Relaxed structures: HfZrO4

In HfZrO4, a fraction x of the Zr atoms was replaced by Ti. Every composition used one cell of 12 atoms with 2 of these sites, and the atoms and the lattice relaxed.

Hf2ZrTiO8 (P1), relaxed in PBE (Quantum ESPRESSO):
12
Lattice="5.1009 -0.0889 0.0628 -0.0897 5.0936 -0.0655 -0.8132 -0.0509 5.2992" pbc="T T T"
O 2.883 1.048 0.352
O 4.601 4.035 0.651
Zr 1.22 0.164 1.184
Hf 3.411 2.662 1.535
O -0.007 1.619 1.908
O 1.921 3.846 2.445
O 2.248 1.28 2.962
O 4.295 3.44 3.349
Ti 0.618 2.308 3.673
Hf 2.913 4.789 4.16
O -0.34 1.003 4.526
O 1.425 3.527 5.035
